Relaxed structures: BP

Shear strain was applied to BP between [110] and [001]. The strain is the decrease of the right angle between them, in hundredths of a radian. Only the atoms relaxed in the strained cells.

BP (F-43m), relaxed in mBEEF (VASP):
{"group": "F-43m", "cell": {"a": 4.516}, "sites": [["B", "4a", 0, 0, 0], ["P", "4d", 0.25, 0.25, 0.75]]}

BP (F-43m), relaxed in AM05 (SIESTA):
{"group": "F-43m", "cell": {"a": 4.549}, "sites": [["B", "4a", 0, 0, 0], ["P", "4d", 0.25, 0.25, 0.75]]}

BP (F-43m), +1.5% shear strain between [110] and [001], relaxed in HSE06 (our DFT code):
{"group": "Cm", "cell": {"a": 5.501, "b": 3.199, "c": 3.199, "beta": 124.69}, "sites": [["B", "2a", 0, 0, 0.9991], ["P", "2a", 0.25, 0.5, 0.2509]]}

BP (F-43m), +1.5% shear strain between [110] and [001], relaxed in PBEsol (VASP):
{"group": "Cm", "cell": {"a": 5.498, "b": 3.197, "c": 3.197, "beta": 124.69}, "sites": [["B", "2a", 0, 0, 0.9991], ["P", "2a", 0.25, 0.5, 0.2509]]}

BP (F-43m), +1.5% shear strain between [110] and [001], relaxed in r2SCAN (our DFT code):
{"group": "Cm", "cell": {"a": 5.517, "b": 3.208, "c": 3.208, "beta": 124.69}, "sites": [["B", "2a", 0, 0, 0.9992], ["P", "2a", 0.25, 0.5, 0.2508]]}

BP (F-43m), +1.5% shear strain between [110] and [001], relaxed in PBEsol+D3(BJ) (Quantum ESPRESSO):
{"group": "Cm", "cell": {"a": 5.459, "b": 3.174, "c": 3.174, "beta": 124.69}, "sites": [["B", "2a", 0, 0, 0.999], ["P", "2a", 0.25, 0.5, 0.251]]}

BP (F-43m), +1.5% shear strain between [110] and [001], relaxed in mBEEF (VASP):
{"group": "Cm", "cell": {"a": 5.492, "b": 3.193, "c": 3.194, "beta": 124.69}, "sites": [["B", "2a", 0, 0, 0.9992], ["P", "2a", 0.25, 0.5, 0.2508]]}

BP (F-43m), +1.5% shear strain between [110] and [001], relaxed in r2SCAN+D4 (VASP):
{"group": "Cm", "cell": {"a": 5.492, "b": 3.193, "c": 3.193, "beta": 124.69}, "sites": [["B", "2a", 0, 0, 0.9992], ["P", "2a", 0.25, 0.5, 0.2508]]}

BP (F-43m), +1.5% shear strain between [110] and [001], relaxed in r2SCANh (VASP):
{"group": "Cm", "cell": {"a": 5.501, "b": 3.199, "c": 3.199, "beta": 124.69}, "sites": [["B", "2a", 0, 0, 0.9992], ["P", "2a", 0.25, 0.5, 0.2508]]}

BP (F-43m), +1.5% shear strain between [110] and [001], relaxed in AM05 (SIESTA):
{"group": "Cm", "cell": {"a": 5.532, "b": 3.217, "c": 3.217, "beta": 124.69}, "sites": [["B", "2a", 0, 0, 0.999], ["P", "2a", 0.25, 0.5, 0.251]]}

BP (F-43m), +3% shear strain between [110] and [001], relaxed in HSE06 (our DFT code):
{"group": "Cm", "cell": {"a": 5.462, "b": 3.199, "c": 3.199, "beta": 124.11}, "sites": [["B", "2a", 0.0001, 0, 0.9983], ["P", "2a", 0.2499, 0.5, 0.2517]]}

BP (F-43m), +3% shear strain between [110] and [001], relaxed in PBEsol (VASP):
{"group": "Cm", "cell": {"a": 5.459, "b": 3.197, "c": 3.197, "beta": 124.11}, "sites": [["B", "2a", 0.0001, 0, 0.9981], ["P", "2a", 0.2499, 0.5, 0.2519]]}

BP (F-43m), +3% shear strain between [110] and [001], relaxed in r2SCAN (our DFT code):
{"group": "Cm", "cell": {"a": 5.478, "b": 3.208, "c": 3.208, "beta": 124.11}, "sites": [["B", "2a", 0.0001, 0, 0.9984], ["P", "2a", 0.2499, 0.5, 0.2515]]}

BP (F-43m), +3% shear strain between [110] and [001], relaxed in PBEsol+D3(BJ) (Quantum ESPRESSO):
{"group": "Cm", "cell": {"a": 5.42, "b": 3.174, "c": 3.174, "beta": 124.11}, "sites": [["B", "2a", 0.0001, 0, 0.998], ["P", "2a", 0.2499, 0.5, 0.252]]}

BP (F-43m), +3% shear strain between [110] and [001], relaxed in mBEEF (VASP):
{"group": "Cm", "cell": {"a": 5.453, "b": 3.193, "c": 3.194, "beta": 124.11}, "sites": [["B", "2a", 0.0001, 0, 0.9984], ["P", "2a", 0.2499, 0.5, 0.2516]]}

BP (F-43m), +3% shear strain between [110] and [001], relaxed in r2SCAN+D4 (VASP):
{"group": "Cm", "cell": {"a": 5.453, "b": 3.193, "c": 3.194, "beta": 124.11}, "sites": [["B", "2a", 0.0001, 0, 0.9984], ["P", "2a", 0.2499, 0.5, 0.2516]]}

BP (F-43m), +3% shear strain between [110] and [001], relaxed in r2SCANh (VASP):
{"group": "Cm", "cell": {"a": 5.462, "b": 3.199, "c": 3.199, "beta": 124.11}, "sites": [["B", "2a", 0.0001, 0, 0.9984], ["P", "2a", 0.2499, 0.5, 0.2516]]}

BP (F-43m), +3% shear strain between [110] and [001], relaxed in AM05 (SIESTA):
{"group": "Cm", "cell": {"a": 5.493, "b": 3.217, "c": 3.217, "beta": 124.11}, "sites": [["B", "2a", 0.0001, 0, 0.998], ["P", "2a", 0.2499, 0.5, 0.252]]}

BP (F-43m), +4.5% shear strain between [110] and [001], relaxed in HSE06 (our DFT code):
{"group": "Cm", "cell": {"a": 5.423, "b": 3.199, "c": 3.2, "beta": 123.54}, "sites": [["B", "2a", 0.4998, 0.5, 0.0025], ["P", "2a", 0.2502, 0, 0.7475]]}

BP (F-43m), +4.5% shear strain between [110] and [001], relaxed in PBEsol (VASP):
{"group": "Cm", "cell": {"a": 5.42, "b": 3.197, "c": 3.198, "beta": 123.54}, "sites": [["B", "2a", 0.4998, 0.5, 0.0027], ["P", "2a", 0.2502, 0, 0.7473]]}

BP (F-43m), +4.5% shear strain between [110] and [001], relaxed in r2SCAN (our DFT code):
{"group": "Cm", "cell": {"a": 5.438, "b": 3.208, "c": 3.209, "beta": 123.54}, "sites": [["B", "2a", 0.0002, 0, 0.9977], ["P", "2a", 0.2498, 0.5, 0.2523]]}

BP (F-43m), +4.5% shear strain between [110] and [001], relaxed in PBEsol+D3(BJ) (Quantum ESPRESSO):
{"group": "Cm", "cell": {"a": 5.381, "b": 3.174, "c": 3.175, "beta": 123.54}, "sites": [["B", "2a", 0.4998, 0.5, 0.0029], ["P", "2a", 0.2502, 0, 0.747]]}

BP (F-43m), +4.5% shear strain between [110] and [001], relaxed in mBEEF (VASP):
{"group": "Cm", "cell": {"a": 5.414, "b": 3.193, "c": 3.194, "beta": 123.54}, "sites": [["B", "2a", 0.4998, 0.5, 0.0023], ["P", "2a", 0.2502, 0, 0.7477]]}

BP (F-43m), +4.5% shear strain between [110] and [001], relaxed in r2SCAN+D4 (VASP):
{"group": "Cm", "cell": {"a": 5.414, "b": 3.193, "c": 3.194, "beta": 123.54}, "sites": [["B", "2a", 0.0002, 0, 0.9976], ["P", "2a", 0.2498, 0.5, 0.2524]]}

BP (F-43m), +4.5% shear strain between [110] and [001], relaxed in r2SCANh (VASP):
{"group": "Cm", "cell": {"a": 5.423, "b": 3.199, "c": 3.2, "beta": 123.54}, "sites": [["B", "2a", 0.4998, 0.5, 0.0023], ["P", "2a", 0.2502, 0, 0.7477]]}

BP (F-43m), +4.5% shear strain between [110] and [001], relaxed in AM05 (SIESTA):
{"group": "Cm", "cell": {"a": 5.453, "b": 3.217, "c": 3.217, "beta": 123.54}, "sites": [["B", "2a", 0.0002, 0, 0.997], ["P", "2a", 0.2498, 0.5, 0.253]]}
